Relaxed structures: WMo

Films of WMo with (100) faces were cut to different thicknesses. Each has the bulk's composition, and bare surfaces. The in-plane lattice was held at the bulk's, and all atoms relaxed.

The (100) surface of WMo (Cmmm), 7.8 Å film, relaxed in PBEsol (VASP):
10
Lattice="4.45 0 0 0 4.4488 0 0 0 19.2777" pbc="T T F"
Mo 2.225 0 6.634
W 0 2.224 6.664
W 0 0 8.049
Mo 2.225 2.224 8.035
Mo 2.225 0 9.639
W 0 2.224 9.639
W 0 0 11.228
Mo 2.225 2.224 11.243
Mo 2.225 0 12.644
W 0 2.224 12.614
